Relaxed structures: InGa4P3As2

One point defect at a time was put into InGa4P3As2: P vacancy (site 2 of 2); P interstitial. The perfect cell has 30 atoms. Its lattice was held, and the atoms relaxed.

InGa4P3As2 (I-4m2), relaxed in PBEsol:
{"group": "I-4m2", "cell": {"a": 3.958, "c": 28.183}, "sites": [["As", "4f", 0, 0.5, 0.5588], ["Ga", "4e", 0, 0, 0.2031], ["Ga", "4e", 0, 0, 0.391], ["In", "2a", 0, 0, 0], ["P", "2d", 0, 0.5, 0.75], ["P", "4f", 0, 0.5, 0.156]]}

InGa4P3As2 (I-4m2), relaxed in r2SCAN+rVV10:
{"group": "I-4m2", "cell": {"a": 3.954, "c": 28.181}, "sites": [["As", "4f", 0, 0.5, 0.5589], ["Ga", "4e", 0, 0, 0.203], ["Ga", "4e", 0, 0, 0.3911], ["In", "2a", 0, 0, 0], ["P", "2d", 0, 0.5, 0.75], ["P", "4f", 0, 0.5, 0.156]]}

A neutral P vacancy (site 2 of 2) in InGa4P3As2 (I-4m2), 30-atom cell, relaxed in r2SCAN:
{"group": "C2", "cell": {"a": 16.83, "b": 5.61, "c": 16.451, "beta": 120.76}, "sites": [["As", "4c", 0.0264, 0.9114, 0.3808], ["As", "4c", 0.1396, 0.4105, 0.6198], ["As", "4c", 0.1911, 0.4154, 0.3811], ["Ga", "4c", 0.031, 0.1816, 0.9308], ["Ga", "4c", 0.0573, 0.6639, 0.2772], ["Ga", "4c", 0.1038, 0.168, 0.7221], ["Ga", "4c", 0.1473, 0.6846, 0.1027], ["Ga", "4c", 0.1991, 0.6621, 0.9067], ["Ga", "4c", 0.2262, 0.1615, 0.2826], ["In", "2b", 0, 0.6683, 0.5], ["In", "4c", 0.1666, 0.1669, 0.5007], ["P", "4c", 0.0686, 0.4086, 0.8221], ["P", "4c", 0.0933, 0.9182, 0.1829], ["P", "4c", 0.1663, 0.9244, 0.9995], ["P", "4c", 0.2347, 0.9078, 0.8109]]}

A neutral P vacancy (site 2 of 2) in InGa4P3As2 (I-4m2), 30-atom cell, relaxed in PBEsol:
{"group": "C2", "cell": {"a": 16.793, "b": 5.598, "c": 16.403, "beta": 120.79}, "sites": [["As", "4c", 0.0261, 0.5784, 0.8805], ["As", "4c", 0.1396, 0.0771, 0.1201], ["As", "4c", 0.1907, 0.0825, 0.881], ["Ga", "4c", 0.0305, 0.8521, 0.4315], ["Ga", "4c", 0.0567, 0.3312, 0.7766], ["Ga", "4c", 0.1044, 0.8353, 0.2231], ["Ga", "4c", 0.1454, 0.3499, 0.6012], ["Ga", "4c", 0.1992, 0.3292, 0.4067], ["Ga", "4c", 0.2258, 0.8277, 0.7822], ["In", "2a", 0, 0.3352, 0], ["In", "4c", 0.1665, 0.8336, 0.0007], ["P", "4c", 0.0687, 0.0748, 0.3231], ["P", "4c", 0.0924, 0.5863, 0.6821], ["P", "4c", 0.1656, 0.5935, 0.4988], ["P", "4c", 0.2353, 0.5744, 0.3114]]}

A neutral P vacancy (site 2 of 2) in InGa4P3As2 (I-4m2), 30-atom cell, relaxed in r2SCAN+rVV10:
{"group": "C2", "cell": {"a": 16.774, "b": 5.591, "c": 16.398, "beta": 120.76}, "sites": [["As", "4c", 0.0196, 0.9228, 0.88], ["As", "4c", 0.1456, 0.4217, 0.1194], ["As", "4c", 0.1901, 0.4179, 0.881], ["Ga", "4c", 0.0441, 0.1519, 0.3993], ["Ga", "4c", 0.0564, 0.6724, 0.7823], ["Ga", "4c", 0.0999, 0.6496, 0.5688], ["Ga", "4c", 0.1184, 0.1654, 0.2226], ["Ga", "4c", 0.2074, 0.6706, 0.4065], ["Ga", "4c", 0.2199, 0.1688, 0.777], ["In", "2a", 0, 0.6648, 0], ["In", "4c", 0.1657, 0.1662, 0.9993], ["P", "4c", 0.0759, 0.4252, 0.3112], ["P", "4c", 0.0896, 0.9146, 0.6823], ["P", "4c", 0.1668, 0.908, 0.5007], ["P", "4c", 0.2461, 0.4247, 0.6776]]}

A neutral P interstitial in InGa4P3As2 (I-4m2), 30-atom cell, relaxed in r2SCAN:
31
Lattice="3.9668 3.9668 0 7.9337 -3.9668 0 -1.9834 -1.9834 -14.1361" pbc="T T T"
In 5.754 -2.043 -14.067
P 2.842 -0.168 -13.743
As 5.945 -4.178 -12.551
As 5.925 -0.01 -12.421
As 2.03 0.405 -11.787
Ga 3.987 -4.061 -11.082
Ga 7.795 -4.083 -10.95
Ga 4.125 -0.037 -10.754
P 4.031 -2.117 -9.671
P 7.89 -2.041 -9.691
P 0.075 -2.003 -9.548
Ga 1.968 1.921 -8.383
Ga 2.068 -2.009 -8.329
Ga 5.97 -2.043 -8.333
P 5.948 -4.041 -7.066
P 2.016 -0.036 -7.069
P 5.934 -0.048 -7.062
Ga 0.024 -0.082 -5.809
Ga 3.957 -0.05 -5.751
Ga 7.917 -0.064 -5.782
P 3.936 -2.054 -4.478
P 7.925 -2.07 -4.524
P 3.976 1.936 -4.487
Ga 5.946 -2.089 -3.226
Ga 9.913 -1.975 -3.244
Ga 5.919 1.844 -3.15
As 1.886 -0.015 -1.965
As 5.888 -0.19 -1.774
As 9.637 -0.049 -1.782
In 7.778 -3.965 -0.386
In 3.72 -0.286 -0.247

A neutral P interstitial in InGa4P3As2 (I-4m2), 30-atom cell, relaxed in PBEsol:
31
Lattice="3.9581 3.9581 0 7.9161 -3.9581 0 -1.979 -1.979 -14.0915" pbc="T T T"
In 5.702 -2.071 -13.994
P 2.904 -0.166 -13.695
As 5.927 -4.234 -12.52
As 5.909 -0.028 -12.377
As 2.033 0.537 -11.766
Ga 3.982 -4.066 -11.04
Ga -0.118 -0.127 -10.942
Ga 4.109 -0.044 -10.72
P 7.877 -2.052 -9.667
P 4.022 -2.122 -9.646
P 0.095 -1.998 -9.525
Ga 1.972 1.919 -8.374
Ga 2.076 -2.001 -8.298
Ga 5.961 -2.036 -8.31
P 5.935 -4.034 -7.051
P 2.024 -0.027 -7.049
P 5.922 -0.046 -7.039
Ga 0.028 -0.083 -5.802
Ga 7.902 -0.062 -5.764
Ga 3.953 -0.045 -5.723
P 7.91 -2.068 -4.516
P 3.933 -2.048 -4.458
P 3.985 1.94 -4.465
Ga 5.942 -2.077 -3.212
Ga 9.896 -1.961 -3.246
Ga 5.922 1.84 -3.118
As 1.883 -0.002 -1.949
As 9.549 -0.05 -1.786
As 5.837 -0.189 -1.743
In 11.678 -0.052 -0.434
In 3.678 -0.256 -0.19

A neutral P interstitial in InGa4P3As2 (I-4m2), 30-atom cell, relaxed in r2SCAN+rVV10:
31
Lattice="3.9536 3.9536 0 7.9072 -3.9536 0 -1.9768 -1.9768 -14.0905" pbc="T T T"
In 5.719 -2.033 -14.014
P 2.844 -0.169 -13.708
As 5.93 -4.168 -12.516
As 5.912 -0.007 -12.375
As 2.029 0.417 -11.754
Ga 3.983 -4.049 -11.045
Ga 7.775 -4.072 -10.922
Ga 4.117 -0.038 -10.717
P 7.866 -2.037 -9.662
P 4.021 -2.113 -9.641
P 0.08 -1.995 -9.518
Ga 1.963 1.915 -8.36
Ga 2.067 -2.002 -8.302
Ga 5.952 -2.036 -8.305
P 5.928 -4.029 -7.043
P 2.013 -0.034 -7.047
P 5.914 -0.047 -7.038
Ga 0.026 -0.084 -5.793
Ga 7.89 -0.063 -5.762
Ga 3.944 -0.049 -5.728
P 7.9 -2.064 -4.512
P 3.923 -2.048 -4.46
P 3.967 1.931 -4.469
Ga 5.929 -2.085 -3.217
Ga 9.881 -1.964 -3.236
Ga 5.902 1.835 -3.131
As 1.871 -0.011 -1.961
As 5.855 -0.196 -1.764
As 9.585 -0.05 -1.776
In 11.69 -0.001 -0.39
In 3.689 -0.283 -0.236
